Relaxed structures: Ti2PdN

Films of Ti2PdN with (11-20) faces were cut to different thicknesses. Each has the bulk's composition, and bare surfaces. Indices refer to the conventional cell of the ordered crystal (R-3m). The in-plane lattice was held at the bulk's, and all atoms relaxed.

Ti2PdN (R-3m), relaxed in r2SCAN+D3(BJ):
{"group": "R-3m", "cell": {"a": 2.94, "c": 20.004}, "sites": [["N", "3b", 0, 0, 0.5], ["Pd", "3a", 0, 0, 0], ["Ti", "6c", 0, 0, 0.2251]]}

The (11-20) surface of Ti2PdN (R-3m), 4.4 Å film, relaxed in r2SCAN:
12
Lattice="6.9178 -0.0032 0 -1.2613 4.9631 0 0 0 15.9334" pbc="T T F"
N 3.459 -0.002 6.52
Ti 1.984 1.253 6.574
Pd -0.631 2.482 6.627
Ti 3.673 3.707 6.574
Pd 0 0 7.967
Ti 4.395 1.147 7.967
N 2.828 2.48 7.967
Ti 1.261 3.813 7.967
Pd -0.631 2.482 9.306
N 3.459 -0.002 9.414
Ti 1.984 1.253 9.359
Ti 3.673 3.707 9.359

The (11-20) surface of Ti2PdN (R-3m), 4.4 Å film, relaxed in PBEsol:
12
Lattice="6.8761 0 0 -1.2514 4.9243 0 0 0 15.9334" pbc="T T F"
N 3.438 0 6.523
Ti 1.959 1.246 6.59
Pd -0.626 2.462 6.639
Ti 3.665 3.679 6.59
Pd 0 0 7.967
Ti 4.36 1.144 7.967
N 2.812 2.462 7.967
Ti 1.264 3.78 7.967
Ti 1.959 1.246 9.344
Pd -0.626 2.462 9.294
Ti 3.665 3.679 9.344
N 3.438 0 9.41

The (11-20) surface of Ti2PdN (R-3m), 4.4 Å film, relaxed in r2SCAN+D3(BJ):
12
Lattice="6.8802 -0.0028 0 -1.2542 4.9352 0 0 0 15.9334" pbc="T T F"
N 3.44 -0.001 6.517
Ti 1.969 1.251 6.567
Pd -0.627 2.468 6.623
Ti 3.657 3.681 6.567
Pd 0 0 7.967
Ti 4.374 1.141 7.967
N 2.813 2.466 7.967
Ti 1.252 3.791 7.967
Pd -0.627 2.468 9.311
N 3.44 -0.001 9.417
Ti 1.969 1.251 9.367
Ti 3.657 3.681 9.367

The (11-20) surface of Ti2PdN (R-3m), 5.9 Å film, relaxed in r2SCAN:
16
Lattice="6.9178 -0.0032 0 -1.2613 4.9631 0 0 0 17.4002" pbc="T T F"
N 3.459 -0.002 6.515
Ti 1.992 1.238 6.518
Ti 3.664 3.722 6.518
Pd -0.631 2.482 6.802
Pd 0 0 7.778
N 2.828 2.48 7.886
Ti 4.38 1.115 7.999
Ti 1.276 3.845 7.999
Ti 1.907 1.363 9.401
Ti 3.75 3.597 9.401
N 3.459 -0.002 9.515
Pd -0.631 2.482 9.622
Pd 0 0 10.599
Ti 4.295 1.24 10.882
N 2.828 2.48 10.885
Ti 1.361 3.72 10.882

The (11-20) surface of Ti2PdN (R-3m), 5.9 Å film, relaxed in PBEsol:
16
Lattice="6.8761 0 0 -1.2514 4.9243 0 0 0 17.4002" pbc="T T F"
N 3.438 0 6.516
Ti 1.964 1.231 6.544
Ti 3.661 3.693 6.544
Pd -0.626 2.462 6.815
Pd 0 0 7.799
N 2.812 2.462 7.897
Ti 4.347 1.108 7.998
Ti 1.278 3.817 7.998
Ti 1.904 1.354 9.402
Ti 3.721 3.57 9.402
N 3.438 0 9.503
Pd -0.626 2.462 9.601
Pd 0 0 10.585
Ti 4.287 1.231 10.856
N 2.812 2.462 10.884
Ti 1.338 3.693 10.856

The (11-20) surface of Ti2PdN (R-3m), 5.9 Å film, relaxed in r2SCAN+D3(BJ):
16
Lattice="6.8802 -0.0028 0 -1.2542 4.9352 0 0 0 17.4002" pbc="T T F"
N 3.44 -0.001 6.513
Ti 1.977 1.238 6.512
Ti 3.649 3.694 6.512
Pd -0.627 2.468 6.789
Pd 0 0 7.786
N 2.813 2.466 7.889
Ti 4.36 1.111 7.997
Ti 1.266 3.821 7.997
Ti 1.893 1.354 9.403
Ti 3.733 3.579 9.403
N 3.44 -0.001 9.511
Pd -0.627 2.468 9.614
Pd 0 0 10.612
Ti 4.276 1.227 10.888
N 2.813 2.466 10.887
Ti 1.35 3.706 10.888

The (11-20) surface of Ti2PdN (R-3m), 7.3 Å film, relaxed in r2SCAN:
20
Lattice="6.9178 -0.0032 0 -1.2613 4.9631 0 0 0 18.8669" pbc="T T F"
N 3.459 -0.002 6.505
Ti 1.983 1.259 6.515
Ti 3.674 3.701 6.515
Pd -0.631 2.482 6.727
Pd 0 0 7.932
Ti 4.387 1.136 7.928
N 2.828 2.48 7.902
Ti 1.27 3.824 7.928
N 3.459 -0.002 9.433
Ti 1.931 1.387 9.433
Pd -0.631 2.482 9.433
Ti 3.726 3.573 9.433
Pd 0 0 10.935
Ti 4.387 1.136 10.939
Ti 1.27 3.824 10.939
N 2.828 2.48 10.964
Pd -0.631 2.482 12.139
N 3.459 -0.002 12.362
Ti 1.983 1.259 12.352
Ti 3.674 3.701 12.352

The (11-20) surface of Ti2PdN (R-3m), 7.3 Å film, relaxed in PBEsol:
20
Lattice="6.8761 0 0 -1.2514 4.9243 0 0 0 18.8669" pbc="T T F"
N 3.438 0 6.51
Ti 1.952 1.242 6.551
Ti 3.673 3.682 6.551
Pd -0.626 2.462 6.752
Ti 4.353 1.126 7.938
N 2.812 2.462 7.907
Ti 1.272 3.798 7.938
Pd 0 0 7.951
N 3.438 0 9.433
Ti 1.922 1.381 9.433
Pd -0.626 2.462 9.433
Ti 3.703 3.544 9.433
Pd 0 0 10.916
Ti 4.353 1.126 10.929
Ti 1.272 3.798 10.929
N 2.812 2.462 10.96
Pd -0.626 2.462 12.115
Ti 1.952 1.242 12.316
Ti 3.673 3.682 12.316
N 3.438 0 12.357

The (11-20) surface of Ti2PdN (R-3m), 7.3 Å film, relaxed in r2SCAN+D3(BJ):
20
Lattice="6.8802 -0.0028 0 -1.2542 4.9352 0 0 0 18.8669" pbc="T T F"
N 3.44 -0.001 6.504
Ti 1.966 1.256 6.512
Ti 3.66 3.676 6.512
Pd -0.627 2.468 6.725
Pd 0 0 7.939
Ti 4.366 1.13 7.929
N 2.813 2.466 7.905
Ti 1.26 3.802 7.929
N 3.44 -0.001 9.433
Ti 1.916 1.378 9.433
Pd -0.627 2.468 9.433
Ti 3.71 3.554 9.433
Pd 0 0 10.928
Ti 4.366 1.13 10.938
Ti 1.26 3.802 10.938
N 2.813 2.466 10.962
Pd -0.627 2.468 12.142
N 3.44 -0.001 12.362
Ti 1.966 1.256 12.355
Ti 3.66 3.676 12.355

The (11-20) surface of Ti2PdN (R-3m), 8.8 Å film, relaxed in r2SCAN:
24
Lattice="6.9178 -0.0032 0 -1.2613 4.9631 0 0 0 20.3336" pbc="T T F"
N 3.459 -0.002 6.503
Ti 1.987 1.251 6.507
Ti 3.67 3.709 6.507
Pd -0.631 2.482 6.792
Pd 0 0 7.9
Ti 4.394 1.127 7.948
N 2.828 2.48 7.881
Ti 1.263 3.833 7.948
N 3.459 -0.002 9.427
Ti 1.916 1.384 9.38
Ti 3.741 3.576 9.38
Pd -0.631 2.482 9.571
Pd 0 0 10.762
N 2.828 2.48 10.906
Ti 4.371 1.095 10.953
Ti 1.285 3.865 10.953
Ti 1.893 1.352 12.385
Pd -0.631 2.482 12.434
Ti 3.763 3.608 12.385
N 3.459 -0.002 12.453
Pd 0 0 13.541
Ti 4.301 1.228 13.826
N 2.828 2.48 13.831
Ti 1.356 3.732 13.826

The (11-20) surface of Ti2PdN (R-3m), 8.8 Å film, relaxed in PBEsol:
24
Lattice="6.8761 0 0 -1.2514 4.9243 0 0 0 20.3336" pbc="T T F"
N 3.438 0 6.515
Ti 1.958 1.239 6.542
Ti 3.666 3.685 6.542
Pd -0.626 2.462 6.818
Pd 0 0 7.925
N 2.812 2.462 7.895
Ti 4.36 1.12 7.961
Ti 1.265 3.804 7.961
N 3.438 0 9.431
Ti 1.909 1.376 9.384
Ti 3.716 3.548 9.384
Pd -0.626 2.462 9.572
Pd 0 0 10.761
Ti 4.341 1.086 10.95
N 2.812 2.462 10.903
Ti 1.283 3.838 10.95
N 3.438 0 12.439
Ti 1.89 1.342 12.373
Pd -0.626 2.462 12.409
Ti 3.734 3.582 12.373
Pd 0 0 13.515
Ti 4.292 1.223 13.791
N 2.812 2.462 13.819
Ti 1.333 3.702 13.791

The (11-20) surface of Ti2PdN (R-3m), 8.8 Å film, relaxed in r2SCAN+D3(BJ):
24
Lattice="6.8802 -0.0028 0 -1.2542 4.9352 0 0 0 20.3336" pbc="T T F"
N 3.44 -0.001 6.503
Ti 1.97 1.248 6.507
Ti 3.656 3.685 6.507
Pd -0.627 2.468 6.789
Pd 0 0 7.911
N 2.813 2.466 7.885
Ti 4.373 1.121 7.952
Ti 1.253 3.811 7.952
N 3.44 -0.001 9.428
Ti 1.902 1.375 9.382
Ti 3.724 3.557 9.382
Pd -0.627 2.468 9.569
Pd 0 0 10.764
N 2.813 2.466 10.905
Ti 4.351 1.09 10.951
Ti 1.275 3.843 10.951
N 3.44 -0.001 12.448
Ti 1.88 1.343 12.382
Pd -0.627 2.468 12.423
Ti 3.746 3.589 12.382
Pd 0 0 13.545
Ti 4.283 1.217 13.826
N 2.813 2.466 13.831
Ti 1.343 3.715 13.826
